BaCa3Al8 (P3m1)

The starting structure is a calculated one from the Alexandria database (agm006021171).

The geometry is from r2SCAN (our DFT code, 500 eV cutoff) under symmetry constraints. Values from PBEsol (our DFT code) follow a separate relaxation.

Computing times, on virtual CPUs of a shared AMD EPYC server
Method | k-points | One run
r2SCAN (our DFT code) | 6×6×3 | 36 s on 1 CPU
PBEsol (our DFT code) | 6×6×3 | 21 s on 1 CPU
SCAN (GPAW) | 6×6×3 | not given
OFR2 (VASP) | 6×6×3 | not given
HSE06 (our DFT code) | 6×6×3 | 55 s on 4 CPUs
HISS+SOC (our DFT code) | 6×6×3 | 2.9 min on 12 CPUs
One run is the wall time to compute the 12-atom cell from scratch, at fixed geometry with those k-points, plus any analysis of its bands, orbitals and charges, which differs between methods.

The resistivity is only the part that phonons cause in a perfect, ordered crystal, by the Boltzmann equation with harmonic phonons and no thermal expansion. In tests, half of 74 compounds measured 1.1 to 2 times r2SCAN's value, or 1.2 to 2.1 times PBEsol's, in part from their defects. A quarter measured more, carbides often several times as much, and a few about a third less than was computed. The mean over directions is the inverse of the mean conductivity, and is near a polycrystal's value.

Method | Formation energy (eV/atom) | Volume per atom (Å³) | Resistivity from phonons at 300 K (mean over directions), in μΩ cm | Bulk modulus (GPa)
r2SCAN | −0.293 | 22.41 | 29.0 | n/a
PBEsol | −0.289 | 21.92 | 30.0 | 54

It has no band gap in r2SCAN, and the states at the Fermi level are mainly Al p. It has none in HSE06 or HISS+SOC either.

At 0 K, r2SCAN finds no imaginary vibration in a supercell of 96 atoms.

The crystal is trigonal, P3m1 (No. 156), with a = 5.765 Å, c = 9.342 Å. Its sites are Al 1c (2/3, 1/3, 0.438), 1c (2/3, 1/3, 0.935), 3d (0.0071, 0.5035, 0.194), 3d (0.3286, 0.1643, 0.676); Ca 1a (0, 0, 0.367), 1b (1/3, 2/3, 0.501), 1b (1/3, 2/3, 0.866); Ba 1a (0, 0, 0.000).